Relaxed structures from a DFT study of interstitial F in GeO2 (P3121)

They can include metastable forms and reference structures, such as a clean host or a free molecule. Learned potentials proposed many of the starting structures, and made any amorphous part.

A periodic cell (FGe24O48, charge -1), relaxed in r2SCAN:
73
Lattice="-4.9875 -8.6387 0 -9.9751 0 0 0 0 -11.3487" pbc="T T T"
Ge -6.17 -1.956 -11.304
O -4.314 -4.77 -10.906
O -9.186 -4.738 -10.9
O -1.95 -0.504 -10.907
O -6.802 -0.39 -10.824
O -8.791 -7.323 -9.96
O -11.268 -3.055 -9.937
O -6.329 -3.046 -9.925
O -13.362 -6.927 -9.627
Ge -5.248 -4.378 -9.488
Ge -10.153 -4.34 -9.478
Ge -2.819 -0.048 -9.453
Ge -12.714 -8.523 -9.392
O -6.306 -5.695 -8.973
O -11.156 -5.638 -8.896
O -3.87 -1.354 -8.918
O -8.833 -1.186 -8.927
O -6.75 -8.32 -8.082
O -4.268 -3.996 -8.056
O -9.114 -3.904 -8.118
O -11.602 -8.338 -8.014
Ge -6.111 -6.754 -7.584
Ge -8.587 -2.316 -7.596
Ge -11.057 -6.736 -7.533
Ge -3.633 -2.439 -7.548
O -6.916 -2.563 -7.107
O -1.949 -2.648 -7.075
O -9.385 -6.97 -7.028
O -4.465 -7.044 -7.047
O -11.94 -6.051 -6.157
O -6.898 -6.016 -6.182
O -9.426 -1.719 -6.155
O -4.417 -1.743 -6.124
Ge -3.641 -6.298 -5.677
Ge -8.561 -6.233 -5.658
Ge -6.113 -1.902 -5.687
Ge -1.127 -1.948 -5.676
O -9.268 -4.685 -5.214
O -4.261 -4.725 -5.193
O -1.76 -0.379 -5.195
O -6.75 -0.348 -5.171
O -13.85 -7.396 -4.317
O -11.3 -3.011 -4.278
O -6.342 -2.985 -4.319
O -8.728 -7.265 -4.242
Ge -10.273 -4.359 -3.796
Ge -5.297 -4.311 -3.813
Ge -7.781 -0.029 -3.77
Ge -7.674 -8.584 -3.749
O -11.299 -5.692 -3.293
O -6.397 -5.593 -3.326
O -8.818 -1.365 -3.27
O -3.804 -1.188 -3.222
O -4.288 -3.829 -2.464
O -11.758 -8.304 -2.378
O -6.563 -8.249 -2.423
O -9.232 -4.015 -2.415
Ge -11.136 -6.733 -1.862
Ge -5.979 -6.647 -1.946
Ge -8.616 -2.453 -1.891
Ge -3.662 -2.318 -1.874
O -4.271 -6.355 -1.754
O -9.441 -6.999 -1.427
O -6.942 -2.64 -1.394
O -1.992 -2.649 -1.415
O -6.903 -6.074 -0.537
O -11.94 -6.138 -0.435
O -9.441 -1.893 -0.445
O -4.497 -1.699 -0.448
Ge -8.571 -6.315 -0.052
F -4.695 -7.956 -0.03
Ge -3.698 -6.403 -0.009
Ge -1.158 -2.002 0

A periodic cell (FGe24O48, charge -1), relaxed in r2SCAN:
73
Lattice="-4.9875 -8.6387 0 -9.9751 0 0 0 0 -11.3487" pbc="T T T"
Ge -3.643 -6.255 -11.252
Ge -8.687 -6.217 -11.169
O -6.711 -0.379 -10.846
O -1.573 -0.302 -10.828
O -9.337 -4.676 -10.668
O -4.265 -4.696 -10.721
O -11.225 -2.9 -10.063
O -6.378 -3.017 -10.005
O -8.744 -7.471 -9.927
O -13.726 -7.343 -9.87
Ge -5.384 -4.336 -9.396
Ge -7.729 -0.08 -9.427
Ge -2.664 -0.121 -9.441
Ge -10.531 -4.344 -9.316
O -10.964 -6.07 -9.12
O -6.399 -5.718 -8.98
O -3.637 -1.527 -9.018
O -8.82 -1.381 -8.974
F -12.297 -4.176 -8.392
O -11.723 -8.45 -7.985
O -6.723 -8.313 -7.997
O -9.463 -3.93 -7.942
O -4.682 -3.897 -7.853
Ge -11.02 -6.885 -7.57
Ge -3.448 -2.624 -7.618
Ge -6.146 -6.72 -7.544
Ge -8.715 -2.396 -7.52
O -4.456 -6.918 -7.086
O -7.043 -2.692 -7.054
O -9.379 -7.086 -6.959
O -1.829 -2.348 -6.973
O -4.347 -1.806 -6.261
O -11.868 -6.103 -6.225
O -6.934 -6.002 -6.13
O -9.373 -1.546 -6.106
Ge -6.016 -2.019 -5.784
Ge -13.537 -6.295 -5.703
Ge -8.605 -6.238 -5.626
Ge -1.055 -1.76 -5.542
O -9.248 -4.662 -5.175
O -6.541 -0.423 -5.193
O -4.106 -4.732 -5.113
O -1.645 -0.201 -4.981
O -13.684 -7.384 -4.323
O -6.215 -3.048 -4.342
O -8.789 -7.206 -4.155
O -11.229 -2.909 -4.208
Ge -10.222 -4.276 -3.753
Ge -5.175 -4.335 -3.762
Ge -7.607 -0.041 -3.848
Ge -7.764 -8.545 -3.662
O -8.658 -1.374 -3.373
O -3.797 -1.286 -3.273
O -11.276 -5.591 -3.249
O -6.236 -5.636 -3.226
O -11.694 -8.237 -2.388
O -9.173 -3.948 -2.366
O -4.173 -3.928 -2.358
O -6.845 -8.188 -2.203
Ge -8.485 -2.386 -1.943
Ge -3.554 -2.352 -1.881
Ge -11.11 -6.664 -1.847
Ge -6.188 -6.619 -1.752
O -6.805 -2.594 -1.469
O -1.853 -2.504 -1.47
O -9.471 -6.894 -1.274
O -4.52 -6.919 -1.28
O -9.292 -1.614 -0.579
O -11.992 -5.956 -0.491
O -4.371 -1.699 -0.456
O -7.041 -5.868 -0.411
Ge -10.957 -1.856 -0.069
Ge -6.057 -1.934 -0.005

A periodic cell (FGe54O108, charge +1), relaxed in r2SCAN:
163
Lattice="7.4813 -4.3193 -11.3487 0 8.6387 -11.3487 7.4813 4.3193 11.3487" pbc="T T T"
O 8.045 2.598 -17.537
Ge 6.37 2.399 -17.03
O 5.766 3.98 -16.546
O 6.196 1.349 -15.618
O 3.695 5.67 -15.609
O 8.669 5.653 -15.622
Ge 9.718 4.324 -15.153
Ge 7.238 0.015 -15.13
Ge 4.759 4.348 -15.143
O 8.687 2.986 -14.665
O 11.112 7.303 -14.671
O 6.192 7.318 -14.641
O 8.316 0.359 -13.767
O 5.765 4.692 -13.734
O 10.725 4.668 -13.738
Ge 8.91 1.934 -13.271
Ge 11.331 6.254 -13.281
Ge 6.393 6.261 -13.242
O 5.649 1.689 -12.772
O 3.072 5.999 -12.753
O 8.07 6.028 -12.761
O 8.127 2.606 -11.835
O 5.571 6.942 -11.835
O 10.567 6.916 -11.832
Ge 13.829 6.779 -11.454
Ge 8.883 6.711 -11.352
Ge 11.32 2.341 -11.312
Ge 6.445 2.382 -11.347
Ge 3.899 6.691 -11.35
O 8.235 -0.392 -10.866
O 5.789 3.942 -10.871
O 3.246 8.25 -10.863
O 8.255 8.274 -10.85
O 10.819 3.932 -10.782
O 13.252 8.289 -10.808
O 13.521 5.484 -10.248
O 11.092 1.186 -10.015
O 6.22 1.327 -9.951
O 3.71 5.615 -9.963
O 8.682 5.628 -9.97
O 8.668 -3.02 -9.946
Ge 7.239 -0.021 -9.456
Ge 4.762 4.293 -9.474
Ge 2.22 8.598 -9.469
Ge 7.229 8.63 -9.454
Ge 9.718 4.322 -9.431
Ge 12.197 8.639 -9.427
O 6.177 -1.333 -8.963
O 3.722 2.954 -8.998
O 8.695 2.963 -8.989
O 1.178 7.253 -9.005
O 6.187 7.295 -8.978
O 11.172 7.285 -8.975
O 8.254 0.35 -8.056
O 5.752 4.667 -8.059
O 10.674 4.702 -8.005
O 3.21 8.948 -8.048
O 8.228 8.989 -8.043
O 13.203 9.004 -8.028
Ge 6.358 -2.383 -7.553
Ge 3.888 1.926 -7.572
Ge 8.867 1.923 -7.567
Ge 1.388 6.24 -7.584
Ge 6.37 6.241 -7.573
Ge 11.352 6.256 -7.548
O 8.031 -2.626 -7.071
O 5.557 1.701 -7.066
O 10.549 1.731 -7.063
O 3.052 5.979 -7.086
O 8.042 6.006 -7.069
O 13.032 6.041 -7.087
O 5.537 -1.676 -6.16
O 10.525 -1.709 -6.176
O 8.053 2.623 -6.163
O 3.043 2.652 -6.199
O 5.544 6.931 -6.173
O 10.539 6.959 -6.147
O 12.996 2.358 -5.752
Ge 3.865 -1.911 -5.669
Ge 8.853 -1.924 -5.675
Ge 6.379 2.392 -5.667
Ge 3.869 6.699 -5.693
Ge 8.861 6.723 -5.681
Ge 1.398 2.379 -5.647
Ge 11.244 2.355 -5.562
O 8.227 -0.353 -5.19
O 3.233 -0.341 -5.184
O 0.707 3.943 -5.222
O 5.755 3.964 -5.164
O 10.687 3.968 -5.153
O 3.246 8.272 -5.206
O 8.237 8.305 -5.224
O 6.189 1.346 -4.259
O 3.681 5.655 -4.277
O 6.147 9.978 -4.283
O 10.966 1.26 -4.204
O 1.247 1.388 -4.196
O 8.66 5.704 -4.242
Ge 2.259 0.02 -3.757
Ge 7.232 0.013 -3.778
Ge 12.142 0.017 -3.776
Ge 4.707 4.315 -3.789
Ge 7.24 8.69 -3.826
Ge 9.694 4.364 -3.746
O 3.692 2.98 -3.28
O 8.653 3.037 -3.254
O 6.216 7.336 -3.326
O 11.22 7.316 -3.309
O 8.686 11.646 -3.294
O 13.656 3.059 -3.212
O 3.29 0.349 -2.361
O 8.239 0.378 -2.374
O 13.178 0.394 -2.395
O 10.749 4.706 -2.371
O 8.227 9.024 -2.403
O 5.678 4.723 -2.349
Ge 6.464 6.235 -1.999
Ge 3.9 1.926 -1.873
Ge 8.877 1.942 -1.883
Ge 13.86 1.937 -1.876
Ge 11.466 6.25 -1.93
Ge 8.892 10.581 -1.905
O 5.56 10.412 -1.529
O 0.565 1.654 -1.393
O 5.58 1.733 -1.393
O 10.551 1.697 -1.395
O 8.063 5.875 -1.4
O 3.131 6.065 -1.448
O 5.57 7.106 -0.586
O 3.063 2.615 -0.481
O 8.074 2.632 -0.468
O 13.05 2.598 -0.452
O 10.625 6.93 -0.52
O 8.047 11.259 -0.504
Ge 8.983 6.583 -0.05
Ge 1.391 2.359 0.004
Ge 6.402 2.399 0.021
Ge 11.368 2.379 0.013
O 8.197 8.143 0.296
O 10.742 3.947 0.506
O 5.784 3.972 0.533
Ge 6.512 8.181 0.714
O 6.194 1.329 1.409
O 11.16 1.324 1.415
O 8.732 5.637 1.402
O 5.854 6.959 1.804
Ge 4.73 4.266 1.919
Ge 9.74 4.283 1.92
O 3.684 2.926 2.365
O 8.668 2.977 2.397
O 5.793 7.492 3.148
O 10.737 4.666 3.324
F 8.265 9.015 3.254
O 5.707 4.596 3.357
Ge 3.846 1.879 3.781
Ge 8.837 1.923 3.808
Ge 6.272 6.064 4.137
O 5.52 1.651 4.273
O 10.511 1.699 4.296
O 8 5.902 4.385
O 7.992 2.636 5.186
Ge 6.314 2.396 5.66
O 5.672 3.957 6.164

A periodic cell (FGe54O108, atomic moments summing to 0.9 μB), relaxed in r2SCAN:
163
Lattice="7.4813 -4.3193 -11.3487 0 8.6387 -11.3487 7.4813 4.3193 11.3487" pbc="T T T"
O 8.023 2.68 -17.522
Ge 6.332 2.502 -17.082
O 5.693 4.055 -16.567
O 6.126 1.457 -15.675
O 3.657 5.712 -15.622
O 8.68 5.689 -15.599
Ge 7.129 0.098 -15.221
Ge 9.714 4.349 -15.125
Ge 4.696 4.379 -15.14
O 8.657 3.031 -14.632
O 6.168 7.335 -14.636
O 11.226 7.369 -14.605
O 8.126 0.453 -13.797
O 5.711 4.715 -13.737
O 10.727 4.714 -13.727
Ge 8.833 1.972 -13.234
Ge 6.346 6.278 -13.232
Ge 11.368 6.273 -13.23
O 8.08 -1.757 -13.13
O 5.526 1.725 -12.759
O 3.06 6.034 -12.756
O 8.019 6.023 -12.747
O 8.016 2.635 -11.822
O 5.526 6.968 -11.827
O 10.526 6.954 -11.837
Ge 8.853 6.71 -11.35
Ge 6.339 2.389 -11.337
Ge 11.338 2.37 -11.346
Ge 3.849 6.733 -11.336
O 8.213 -0.4 -10.86
O 10.707 3.94 -10.863
O 5.711 3.958 -10.852
O 8.226 8.278 -10.861
O 13.192 8.252 -10.871
O 3.219 8.296 -10.832
O 8.661 5.647 -9.952
O 6.165 1.315 -9.949
O 11.161 1.313 -9.944
O 13.621 5.638 -9.93
O 3.662 5.664 -9.941
O 8.827 -2.798 -9.739
Ge 7.221 -0.013 -9.462
Ge 4.699 4.331 -9.453
Ge 9.698 4.314 -9.462
Ge 7.215 8.641 -9.459
Ge 12.204 8.638 -9.463
Ge 2.251 8.693 -9.404
O 6.176 -1.345 -8.976
O 3.661 2.997 -8.963
O 8.66 2.983 -8.968
O 6.17 7.313 -8.97
O 11.131 7.331 -8.978
O 1.169 7.373 -8.953
O 5.714 4.692 -8.053
O 10.709 4.689 -8.062
O 8.231 9.006 -8.06
O 13.22 9.001 -8.061
O 8.203 0.367 -8.042
O 3.296 8.974 -8.004
Ge 6.364 -2.387 -7.564
Ge 3.852 1.943 -7.558
Ge 8.848 1.931 -7.561
Ge 1.359 6.291 -7.573
Ge 6.349 6.258 -7.565
Ge 11.326 6.265 -7.585
O 5.527 1.708 -7.072
O 10.523 1.697 -7.07
O 3.025 6.032 -7.069
O 8.024 6.018 -7.083
O 13.009 6.07 -7.111
O 8.022 -2.644 -7.035
O 5.537 -1.657 -6.18
O 10.54 -1.688 -6.152
O 3.031 2.639 -6.155
O 8.03 2.637 -6.164
O 13.02 2.637 -6.179
O 5.531 6.95 -6.161
O 10.518 6.955 -6.174
Ge 3.865 -1.895 -5.696
Ge 8.862 -1.912 -5.668
Ge 1.357 2.399 -5.668
Ge 6.356 2.402 -5.676
Ge 11.349 2.404 -5.678
Ge 3.857 6.719 -5.672
Ge 8.845 6.715 -5.684
O 3.215 -0.332 -5.205
O 8.228 -0.344 -5.185
O 0.711 3.974 -5.204
O 5.723 3.97 -5.188
O 10.713 3.971 -5.195
O 3.239 8.289 -5.173
O 8.212 8.282 -5.198
O 1.147 1.324 -4.281
O 6.173 1.347 -4.271
O 11.186 1.346 -4.272
O 3.664 5.655 -4.273
O 8.658 5.661 -4.279
O 6.185 9.984 -4.259
Ge 2.203 -0.003 -3.794
Ge 7.218 0.019 -3.782
Ge 12.263 0.043 -3.786
Ge 4.709 4.325 -3.786
Ge 9.709 4.338 -3.79
Ge 7.214 8.638 -3.785
O 13.457 3.171 -3.389
O 3.678 2.985 -3.298
O 8.679 3 -3.295
O 6.165 7.312 -3.296
O 11.139 7.362 -3.304
O 8.641 11.634 -3.272
O 13.352 0.488 -2.453
O 3.207 0.367 -2.39
O 8.238 0.376 -2.384
O 5.719 4.686 -2.382
O 10.713 4.724 -2.391
O 8.25 8.983 -2.399
Ge 13.799 2.126 -2.01
Ge 3.864 1.924 -1.896
Ge 8.872 1.942 -1.895
Ge 6.354 6.252 -1.896
Ge 11.337 6.297 -1.908
Ge 8.86 10.552 -1.888
O 5.54 1.688 -1.408
O 10.553 1.714 -1.414
O 3.016 6.004 -1.398
O 8.026 6.016 -1.403
O 5.558 10.339 -1.402
F 0.58 0.775 -0.679
O 3.024 2.565 -0.488
O 8.042 2.626 -0.494
O 13.048 2.642 -0.506
O 5.524 6.939 -0.496
O 10.519 6.968 -0.494
O 8.06 11.121 -0.426
Ge 1.349 2.322 0.01
Ge 6.366 2.385 -0.009
Ge 11.369 2.398 -0.004
Ge 8.849 6.711 -0.003
Ge 6.368 11.007 0.018
O 5.732 3.953 0.478
O 10.734 3.962 0.486
O 8.213 8.271 0.495
O 6.179 1.336 1.399
O 11.181 1.343 1.393
O 8.672 5.648 1.396
Ge 4.734 4.308 1.893
Ge 9.716 4.322 1.887
Ge 7.208 8.643 1.897
O 3.72 2.971 2.397
O 8.669 2.991 2.37
O 6.175 7.304 2.376
O 5.747 4.679 3.292
O 10.718 4.689 3.295
O 8.215 9.038 3.292
Ge 3.893 1.925 3.806
Ge 8.861 1.936 3.773
Ge 6.363 6.25 3.777
O 5.569 1.696 4.291
O 10.54 1.714 4.251
O 8.036 6.025 4.27
O 8.061 2.63 5.188
Ge 6.388 2.395 5.685
O 5.765 3.972 6.153

A periodic cell (FGe24O48, atomic moments summing to 0.9 μB), relaxed in r2SCAN:
73
Lattice="-4.9875 -8.6387 0 -9.9751 0 0 0 0 -11.3487" pbc="T T T"
O -9.395 -4.776 -10.927
O -4.196 -4.628 -10.851
O -6.757 -0.388 -10.945
O -1.798 -0.334 -10.86
O -13.771 -7.284 -10.006
O -8.841 -7.328 -9.98
O -6.305 -2.992 -10.017
O -11.276 -2.868 -9.973
Ge -12.725 -8.618 -9.534
Ge -10.314 -4.257 -9.492
Ge -5.256 -4.302 -9.478
Ge -2.801 -0.012 -9.464
O -6.279 -5.664 -9.035
O -8.807 -1.283 -9.026
O -3.85 -1.331 -8.962
O -11.369 -5.555 -8.946
O -9.187 -3.931 -8.173
O -11.706 -8.257 -8.142
O -6.781 -8.265 -8.061
O -4.298 -3.943 -8.039
Ge -11.118 -6.687 -7.609
Ge -6.102 -6.705 -7.619
Ge -8.602 -2.36 -7.635
Ge -3.631 -2.385 -7.566
O -9.431 -6.94 -7.176
O -4.434 -6.938 -7.113
O -6.929 -2.584 -7.136
O -1.954 -2.633 -7.09
O -11.922 -6.088 -6.157
O -6.927 -5.987 -6.231
O -9.427 -1.7 -6.218
O -4.438 -1.673 -6.165
Ge -8.606 -6.243 -5.78
Ge -3.63 -6.286 -5.679
Ge -6.121 -1.915 -5.713
Ge -1.118 -1.931 -5.699
O -9.318 -4.694 -5.354
O -4.19 -4.693 -5.185
O -6.803 -0.376 -5.207
O -1.72 -0.352 -5.21
O -8.789 -7.274 -4.358
O -13.855 -7.373 -4.303
O -11.265 -2.993 -4.296
O -6.271 -2.978 -4.317
Ge -10.236 -4.361 -3.885
Ge -7.735 -8.581 -3.831
Ge -5.18 -4.256 -3.786
Ge -7.805 -0.042 -3.79
O -11.299 -5.652 -3.337
O -6.277 -5.548 -3.315
O -8.797 -1.416 -3.276
O -3.765 -1.275 -3.304
O -9.065 -4.108 -2.587
O -11.779 -8.277 -2.408
O -6.752 -8.177 -2.426
O -4.139 -3.877 -2.41
Ge -8.47 -2.571 -1.984
Ge -11.118 -6.717 -1.94
Ge -6.12 -6.619 -1.927
Ge -3.499 -2.314 -1.898
O -9.446 -7.004 -1.463
O -4.429 -6.754 -1.48
O -6.775 -2.603 -1.526
O -1.807 -2.503 -1.444
F -9.687 -0.648 -0.814
O -11.897 -6.015 -0.52
O -6.989 -5.956 -0.532
O -4.358 -1.667 -0.49
O -9.233 -2.649 -0.309
Ge -8.644 -6.31 -0.053
Ge -6.04 -1.93 -0.057
Ge -3.601 -6.196 -0.033
Ge -10.941 -1.809 -0.041

A periodic cell (FGe54O108, charge +2, atomic moments summing to 0.9 μB), relaxed in r2SCAN:
163
Lattice="7.4813 -4.3193 -11.3487 0 8.6387 -11.3487 7.4813 4.3193 11.3487" pbc="T T T"
O 7.977 5.734 -18.161
Ge 6.285 5.364 -18.046
O 8.012 2.645 -17.608
Ge 6.383 2.292 -17.09
O 5.796 4.027 -16.684
O 6.204 1.409 -15.59
O 8.744 5.673 -15.484
Ge 4.708 4.374 -15.161
Ge 7.217 0.015 -15.147
Ge 9.766 4.294 -15.082
O 8.7 2.964 -14.65
O 6.234 7.305 -14.655
O 11.173 7.29 -14.601
O 8.252 0.344 -13.764
O 5.806 4.692 -13.842
O 10.793 4.63 -13.69
Ge 6.425 6.249 -13.255
Ge 8.885 1.906 -13.248
Ge 11.381 6.218 -13.208
O 3.06 6.013 -12.788
O 5.525 1.684 -12.705
O 8.071 5.952 -12.733
O 5.57 6.91 -11.865
O 8.06 2.591 -11.845
O 10.551 6.914 -11.81
Ge 3.889 6.706 -11.388
Ge 6.396 2.372 -11.328
Ge 8.877 6.658 -11.327
O 8.253 -0.399 -10.904
O 10.712 3.936 -10.851
O 5.763 3.95 -10.879
O 8.227 8.23 -10.874
O 3.272 8.28 -10.906
O 13.163 8.265 -10.879
O 8.7 -2.993 -9.978
O 3.697 5.656 -9.979
O 6.222 1.3 -9.931
O 11.165 1.316 -9.949
O 8.655 5.604 -9.927
O 13.668 5.754 -9.89
Ge 7.301 -0.012 -9.478
Ge 9.68 4.255 -9.455
Ge 4.762 4.351 -9.48
Ge 2.258 8.627 -9.502
Ge 7.191 8.612 -9.497
Ge 12.205 8.512 -9.423
F 6.27 -1.336 -9.001
O 8.661 2.903 -8.974
O 3.728 3.009 -8.986
O 1.225 7.286 -9.024
O 6.174 7.281 -8.973
O 11.098 7.246 -8.937
O 5.75 4.679 -8.054
O 13.313 8.733 -8.065
O 3.239 8.982 -8.077
O 8.224 9.046 -8.128
O 8.272 0.291 -8.047
O 10.66 4.606 -8.022
Ge 8.894 1.871 -7.556
Ge 1.43 6.243 -7.621
Ge 6.381 6.247 -7.557
Ge 3.917 2.056 -7.52
Ge 11.281 6.169 -7.544
O 10.571 1.673 -7.059
O 12.964 5.91 -7.061
O 3.077 6.014 -7.074
O 8.057 6.022 -7.066
O 5.554 1.69 -7.031
O 10.515 -1.716 -6.205
O 8.089 2.581 -6.152
O 3.03 2.761 -6.165
O 5.564 6.954 -6.16
O 5.442 -1.861 -6.132
O 13.053 2.578 -6.121
O 10.535 6.931 -6.137
Ge 3.725 -1.902 -5.693
Ge 1.363 2.426 -5.726
Ge 3.892 6.72 -5.672
Ge 8.902 -1.981 -5.591
Ge 6.417 2.391 -5.649
Ge 11.364 2.369 -5.641
Ge 8.851 6.707 -5.646
O 0.642 3.969 -5.273
O 8.231 -0.405 -5.203
O 3.202 -0.317 -5.194
O 5.766 3.959 -5.194
O 3.233 8.28 -5.187
O 8.216 8.279 -5.18
O 10.768 3.949 -5.137
O 1.157 1.372 -4.323
O 3.7 5.657 -4.276
O 11.057 9.91 -4.345
O 6.226 1.335 -4.249
O 11.163 1.325 -4.23
O 8.689 5.649 -4.243
O 6.126 9.95 -4.235
Ge 7.276 0.009 -3.773
Ge 12.2 -0.022 -3.776
Ge 2.201 0.059 -3.774
Ge 4.743 4.324 -3.797
Ge 9.732 4.32 -3.752
Ge 7.206 8.639 -3.773
O 3.699 2.989 -3.322
O 13.664 3.004 -3.296
O 6.181 7.294 -3.293
O 11.256 7.289 -3.35
O 8.663 11.669 -3.298
O 8.696 2.991 -3.247
O 8.321 0.345 -2.387
O 13.29 0.331 -2.424
O 3.272 0.378 -2.416
O 5.747 4.666 -2.384
O 8.248 9.021 -2.397
O 10.711 4.719 -2.33
Ge 14.007 1.872 -1.987
Ge 3.917 1.94 -1.92
Ge 8.885 1.925 -1.856
Ge 6.351 6.239 -1.89
Ge 11.356 6.29 -1.881
Ge 8.862 10.597 -1.906
O 0.72 1.677 -1.501
O 5.591 1.682 -1.448
O 10.592 1.762 -1.393
O 3.072 5.983 -1.406
O 8.031 6.027 -1.385
O 5.578 10.308 -1.385
O 13.245 2.467 -0.496
O 3.13 2.623 -0.49
O 5.55 6.933 -0.477
O 10.499 6.961 -0.475
O 8.053 11.325 -0.513
O 8.058 2.544 -0.436
Ge 11.603 2.145 -0.037
Ge 1.452 2.366 -0.034
Ge 6.36 2.361 -0.013
Ge 3.873 6.696 -0.001
Ge 8.792 6.86 -0.041
Ge 6.395 11.039 -0.007
O 8.139 8.429 0.407
O 5.759 3.941 0.476
O 10.016 4.073 0.682
O 11.324 3.834 0.788
O 6.138 1.298 1.379
O 11.237 1.274 1.44
O 8.408 6.01 1.494
Ge 4.733 4.306 1.866
Ge 7.189 8.692 1.887
O 3.695 2.982 2.375
Ge 9.218 4.743 2.361
O 6.088 7.433 2.433
O 8.4 3.214 2.565
O 5.774 4.711 3.239
O 8.267 8.993 3.26
O 10.624 4.838 3.378
Ge 3.882 1.905 3.757
Ge 8.738 1.968 3.803
Ge 6.325 6.292 3.756
O 10.445 1.783 4.203
O 8.051 5.995 4.185
O 5.549 1.672 4.27
O 8.008 2.57 5.285
Ge 6.31 2.358 5.707
O 5.669 3.935 6.133

A periodic cell (FGe24O48, charge +2, atomic moments summing to 0.8 μB), relaxed in r2SCAN:
73
Lattice="-4.9875 -8.6387 0 -9.9751 0 0 0 0 -11.3487" pbc="T T T"
Ge -3.694 -6.28 -11.276
Ge -6.006 -1.955 -11.295
Ge -1.097 -1.879 -11.327
Ge -8.553 -6.227 -11.225
O -6.737 -0.38 -10.928
O -1.78 -0.326 -10.852
O -4.294 -4.71 -10.79
O -9.168 -4.643 -10.779
O -13.784 -7.362 -9.888
O -8.853 -7.322 -9.852
O -6.273 -2.951 -9.866
O -11.284 -2.939 -9.925
Ge -7.769 -0.099 -9.517
Ge -5.29 -4.329 -9.382
Ge -10.221 -4.234 -9.425
Ge -2.794 -0.046 -9.437
O -11.278 -5.609 -9.003
O -3.825 -1.384 -8.956
O -6.372 -5.647 -8.928
O -8.778 -1.391 -8.915
O -11.623 -8.388 -8.174
O -6.781 -8.325 -8.026
O -4.262 -4.006 -7.98
Ge -10.86 -6.866 -7.888
O -9.293 -3.964 -7.949
Ge -6.205 -6.74 -7.559
Ge -8.592 -2.413 -7.482
Ge -3.626 -2.423 -7.539
O -4.508 -7 -7.081
O -9.329 -6.936 -7.09
O -6.93 -2.704 -7.002
O -1.951 -2.665 -7.038
O -12.019 -6.274 -6.342
O -6.929 -6.07 -6.089
O -9.426 -1.705 -6.088
O -4.424 -1.697 -6.138
Ge -1.147 -1.913 -5.664
Ge -8.611 -6.262 -5.602
Ge -3.855 -6.311 -5.634
Ge -6.084 -1.97 -5.637
O -11.21 -6.166 -5.274
O -6.778 -0.397 -5.217
O -1.764 -0.352 -5.151
O -9.13 -4.658 -5.057
O -4.226 -4.689 -5.132
O -11.292 -3.013 -4.253
O -13.727 -7.293 -4.203
O -8.859 -7.33 -4.227
O -6.261 -2.974 -4.195
Ge -7.73 -0.043 -3.787
Ge -5.228 -4.302 -3.69
Ge -10.068 -4.106 -3.692
Ge -2.79 -0.009 -3.749
O -3.797 -1.367 -3.274
O -6.259 -5.654 -3.242
O -8.756 -1.335 -3.202
F -11.111 -5.458 -2.931
O -11.612 -8.241 -2.471
O -6.777 -8.271 -2.348
O -4.154 -3.978 -2.331
O -9.173 -3.89 -2.228
Ge -3.543 -2.392 -1.857
Ge -6.116 -6.726 -1.842
Ge -8.51 -2.318 -1.745
Ge -11.075 -6.835 -1.637
O -4.442 -6.99 -1.356
O -6.836 -2.637 -1.352
O -1.849 -2.591 -1.409
O -9.383 -6.92 -1.295
O -11.974 -6.027 -0.403
O -6.899 -6.036 -0.411
O -4.34 -1.705 -0.435
O -9.369 -1.62 -0.377

A periodic cell (FGe24O48, charge -1), relaxed in r2SCAN:
73
Lattice="-4.9875 -8.6387 0 -9.9751 0 0 0 0 -11.3487" pbc="T T T"
F -10.465 -7.287 -11.277
O -9.253 -4.708 -10.892
O -4.317 -4.655 -10.901
O -7.04 -0.571 -10.938
O -1.777 -0.377 -10.863
O -13.667 -7.183 -9.979
O -11.304 -2.989 -9.952
O -6.327 -3.032 -9.893
O -8.533 -7.149 -9.778
Ge -12.77 -8.608 -9.476
Ge -10.221 -4.303 -9.492
Ge -7.674 -8.61 -9.404
Ge -5.252 -4.353 -9.444
O -11.293 -5.589 -8.953
O -6.228 -5.696 -8.898
O -3.785 -1.279 -8.945
O -8.891 -1.194 -8.858
O -11.655 -8.27 -8.143
O -9.2 -3.911 -8.098
O -4.216 -3.949 -8.069
O -6.623 -8.348 -8.002
Ge -11.062 -6.699 -7.61
Ge -3.602 -2.378 -7.578
Ge -8.612 -2.348 -7.552
Ge -6.038 -6.761 -7.513
O -9.393 -6.939 -7.116
O -6.924 -2.552 -7.09
O -1.924 -2.612 -7.104
O -4.365 -6.993 -7.02
O -11.869 -6.019 -6.186
O -4.419 -1.726 -6.152
O -6.893 -6.065 -6.133
O -9.412 -1.76 -6.093
Ge -8.586 -6.278 -5.691
Ge -11.102 -1.974 -5.661
Ge -6.098 -1.926 -5.658
Ge -13.519 -6.265 -5.631
O -9.186 -4.705 -5.189
O -4.252 -4.718 -5.175
O -6.686 -0.355 -5.129
O -1.738 -0.411 -5.144
O -8.84 -7.411 -4.372
O -11.35 -3.094 -4.327
O -6.321 -3.038 -4.304
O -13.699 -7.296 -4.218
Ge -10.277 -4.404 -3.819
Ge -5.294 -4.373 -3.786
Ge -2.792 -0.033 -3.776
Ge -12.627 -8.59 -3.687
O -11.238 -5.788 -3.374
O -6.331 -5.697 -3.281
O -3.858 -1.351 -3.293
O -8.725 -1.268 -3.253
O -6.786 -8.302 -2.371
O -4.307 -3.975 -2.378
O -9.343 -3.897 -2.421
O -11.616 -8.264 -2.284
Ge -8.637 -2.393 -1.901
Ge -3.691 -2.405 -1.883
Ge -10.967 -6.673 -1.803
Ge -6.192 -6.725 -1.835
O -9.181 -6.565 -1.75
O -4.512 -7.01 -1.378
O -6.982 -2.759 -1.407
O -2.01 -2.597 -1.421
O -12.092 -5.666 -0.83
O -9.471 -1.726 -0.496
O -4.533 -1.715 -0.49
O -6.965 -6.081 -0.404
Ge -3.615 -6.183 -0.1
Ge -8.715 -6.342 -0.021
Ge -6.196 -2.04 0.001
Ge -1.168 -1.947 -0.018
